Relaxed structures: ZrSnS2Se2

Sheets with different numbers of (100) layers were taken from layered ZrSnS2Se2, stacked as in the bulk. Indices refer to the conventional cell of the ordered crystal (Cm). Each sheet stands free in vacuum, and its atoms and in-plane lattice relaxed.

A sheet of ZrSnS2Se2 (Cm), 1 layer, relaxed in PBE+D3(BJ) (GPAW):
6
Lattice="3.686 0 0 0 6.5442 0 0 0 16.2387" pbc="T T F"
Se 1.843 1.032 6.519
S 0 4.304 6.641
Zr 1.843 3.325 8.027
Sn 0 0.04 8.205
S 1.843 5.416 9.577
Se 0 2.244 9.748

A sheet of ZrSnS2Se2 (Cm), 2 layers, relaxed in PBE+D3(BJ) (GPAW):
12
Lattice="3.6848 0 0 0 6.5381 0 0 0 22.15" pbc="T T F"
Se 1.842 1.055 6.467
S 0 4.297 6.62
Zr 1.842 3.325 8.037
Sn 0 0.024 8.121
S 1.842 5.431 9.544
Se 0 2.214 9.705
Se 0 4.503 12.46
S 1.842 1.215 12.598
Zr 0 0.243 13.984
Sn 1.842 3.5 14.142
S 0 2.341 15.52
Se 1.842 5.698 15.702
